Relaxed structures: SnS2

In SnS2, one Sn atom in 8 was replaced by Cr or Pb. All runs used one cell of 24 atoms, in which the atoms and the lattice relaxed.

Cr substituting for Sn in SnS2 (P63mc), 1 in 8, spin-polarized, relaxed in r2SCAN+rVV10:
{"group": "P3m1", "cell": {"a": 7.313, "c": 11.481}, "sites": [["Cr", "1a", 0, 0, 0.0084], ["S", "1a", 0, 0, 0.6266], ["S", "1b", "1/3", "2/3", 0.3714], ["S", "1b", "1/3", "2/3", 0.8733], ["S", "1c", "2/3", "1/3", 0.1282], ["S", "3d", 0.1599, 0.3198, 0.12], ["S", "3d", 0.3147, 0.1574, 0.8818], ["S", "3d", 0.3321, 0.166, 0.3711], ["S", "3d", 0.5006, 0.0012, 0.6264], ["Sn", "1c", "2/3", "1/3", 0.498], ["Sn", "3d", 0.1666, 0.3332, 0.4994], ["Sn", "3d", 0.5014, 0.0027, 0.9992]]}

Pb substituting for Sn in SnS2 (P63mc), 1 in 8, relaxed in r2SCAN+rVV10:
{"group": "P3m1", "cell": {"a": 7.359, "c": 11.919}, "sites": [["Pb", "1a", 0, 0, 0.9999], ["S", "1a", 0, 0, 0.6226], ["S", "1b", "1/3", "2/3", 0.3778], ["S", "1b", "1/3", "2/3", 0.8769], ["S", "1c", "2/3", "1/3", 0.1232], ["S", "3d", 0.1717, 0.3433, 0.1252], ["S", "3d", 0.333, 0.1665, 0.3776], ["S", "3d", 0.3437, 0.1719, 0.8747], ["S", "3d", 0.5001, 0.0001, 0.6222], ["Sn", "1c", "2/3", "1/3", 0.4998], ["Sn", "3d", 0, 0.5, 0.0001], ["Sn", "3d", 0.1666, 0.3332, 0.5001]]}

Pb substituting for Sn in SnS2 (P63mc), 1 in 8, relaxed in rVV10:
{"group": "P3m1", "cell": {"a": 7.521, "c": 11.686}, "sites": [["Pb", "1a", 0, 0, 0.9999], ["S", "1a", 0, 0, 0.6275], ["S", "1b", "1/3", "2/3", 0.3733], ["S", "1b", "1/3", "2/3", 0.872], ["S", "1c", "2/3", "1/3", 0.1279], ["S", "3d", 0.172, 0.344, 0.13], ["S", "3d", 0.3328, 0.1664, 0.3729], ["S", "3d", 0.3445, 0.1723, 0.8697], ["S", "3d", 0.5001, 0.0002, 0.6268], ["Sn", "1c", "2/3", "1/3", 0.4998], ["Sn", "3d", 0, 0.5, 0.0001], ["Sn", "3d", 0.1666, 0.3331, 0.5004]]}
